Relaxed structures: SiGe

One point defect at a time was put into SiGe: Si vacancy; Ge vacancy. The perfect cell has 36 atoms. Its lattice was held, and the atoms relaxed.

SiGe (P3m1), relaxed in PBEsol (GPAW):
{"group": "P3m1", "cell": {"a": 3.913, "c": 6.461}, "sites": [["Ge", "1b", "1/3", "2/3", 0.5005], ["Ge", "1c", "2/3", "1/3", 0.0003], ["Si", "1b", "1/3", "2/3", 0.8746], ["Si", "1c", "2/3", "1/3", 0.3745]]}

SiGe (P3m1), relaxed in PW91 (VASP):
{"group": "P3m1", "cell": {"a": 3.954, "c": 6.527}, "sites": [["Ge", "1b", "1/3", "2/3", 0.5004], ["Ge", "1c", "2/3", "1/3", 0.0003], ["Si", "1b", "1/3", "2/3", 0.8747], ["Si", "1c", "2/3", "1/3", 0.3746]]}

A neutral Si vacancy in SiGe (P3m1), 36-atom cell, spin-polarized, relaxed in PBEsol (GPAW):
{"group": "R3m", "cell": {"a": 11.74, "c": 19.382}, "sites": [["Ge", "3a", 0, 0, 0.0702], ["Ge", "3a", 0, 0, 0.3886], ["Ge", "3a", 0, 0, 0.7228], ["Ge", "9b", 0.2028, 0.1014, 0.2173], ["Ge", "9b", 0.2204, 0.1102, 0.8915], ["Ge", "9b", 0.2222, 0.4444, 0.222], ["Ge", "18c", 0.0012, 0.3346, 0.0551], ["Si", "3a", 0, 0, 0.5131], ["Si", "3a", 0, 0, 0.8477], ["Si", "9b", 0.2174, 0.1087, 0.0172], ["Si", "9b", 0.2206, 0.1103, 0.3434], ["Si", "9b", 0.2217, 0.1109, 0.6801], ["Si", "18c", 0.0038, 0.3369, 0.8471]]}

A neutral Ge vacancy in SiGe (P3m1), 36-atom cell, spin-polarized, relaxed in PBEsol (GPAW):
{"group": "R3m", "cell": {"a": 11.74, "c": 19.382}, "sites": [["Ge", "3a", 0, 0, 0.3893], ["Ge", "3a", 0, 0, 0.7223], ["Ge", "9b", 0.2163, 0.1081, 0.2191], ["Ge", "9b", 0.2198, 0.1099, 0.8929], ["Ge", "9b", 0.2222, 0.4444, 0.2225], ["Ge", "18c", 0.005, 0.338, 0.722], ["Si", "3a", 0, 0, 0.1639], ["Si", "3a", 0, 0, 0.5141], ["Si", "3a", 0, 0, 0.8466], ["Si", "9b", 0.1949, 0.0975, 0.0193], ["Si", "9b", 0.2208, 0.1104, 0.3461], ["Si", "9b", 0.2217, 0.1108, 0.6802], ["Si", "18c", 0.0009, 0.334, 0.5143]]}

A neutral Ge vacancy in SiGe (P3m1), 36-atom cell, spin-polarized, relaxed in PW91 (VASP):
{"group": "R3m", "cell": {"a": 11.863, "c": 19.582}, "sites": [["Ge", "3a", 0, 0, 0.3891], ["Ge", "3a", 0, 0, 0.7225], ["Ge", "9b", 0.2178, 0.1089, 0.2199], ["Ge", "9b", 0.2207, 0.1104, 0.8918], ["Ge", "9b", 0.2221, 0.1111, 0.5558], ["Ge", "18c", 0.004, 0.3371, 0.7221], ["Si", "3a", 0, 0, 0.1687], ["Si", "3a", 0, 0, 0.514], ["Si", "3a", 0, 0, 0.8468], ["Si", "9b", 0.2024, 0.1012, 0.0175], ["Si", "9b", 0.2211, 0.1105, 0.3466], ["Si", "9b", 0.2215, 0.1107, 0.6801], ["Si", "18c", 0.0005, 0.3337, 0.5142]]}
